Relaxed structures: ScAlN2

Biaxial strain was applied to ScAlN2 in the (001) plane. Positive strain is tensile. The atoms and the rest of the lattice relaxed, so that the only stress is the imposed one.

ScAlN2 (P4/mmm), -2% biaxial strain in the (001) plane, relaxed in PBE (VASP):
{"group": "P4/mmm", "cell": {"a": 3.001, "c": 4.416}, "sites": [["Al", "1d", 0.5, 0.5, 0.5], ["N", "1b", 0, 0, 0.5], ["N", "1c", 0.5, 0.5, 0], ["Sc", "1a", 0, 0, 0]]}

ScAlN2 (P4/mmm), -1% biaxial strain in the (001) plane, relaxed in PBE (VASP):
{"group": "P4/mmm", "cell": {"a": 3.032, "c": 4.383}, "sites": [["Al", "1d", 0.5, 0.5, 0.5], ["N", "1b", 0, 0, 0.5], ["N", "1c", 0.5, 0.5, 0], ["Sc", "1a", 0, 0, 0]]}

ScAlN2 (P4/mmm), +1% biaxial strain in the (001) plane, relaxed in PBE (VASP):
{"group": "P4/mmm", "cell": {"a": 3.093, "c": 4.321}, "sites": [["Al", "1d", 0.5, 0.5, 0.5], ["N", "1b", 0, 0, 0.5], ["N", "1c", 0.5, 0.5, 0], ["Sc", "1a", 0, 0, 0]]}

ScAlN2 (P4/mmm), +2% biaxial strain in the (001) plane, relaxed in PBE (VASP):
{"group": "P4/mmm", "cell": {"a": 3.124, "c": 4.293}, "sites": [["Al", "1d", 0.5, 0.5, 0.5], ["N", "1b", 0, 0, 0.5], ["N", "1c", 0.5, 0.5, 0], ["Sc", "1a", 0, 0, 0]]}

ScAlN2 (P4/mmm), +2% biaxial strain in the (001) plane, other dimensions held, relaxed in PBE (VASP):
{"group": "P4/mmm", "cell": {"a": 3.124, "c": 4.351}, "sites": [["Al", "1d", 0.5, 0.5, 0.5], ["N", "1b", 0, 0, 0.5], ["N", "1c", 0.5, 0.5, 0], ["Sc", "1a", 0, 0, 0]]}
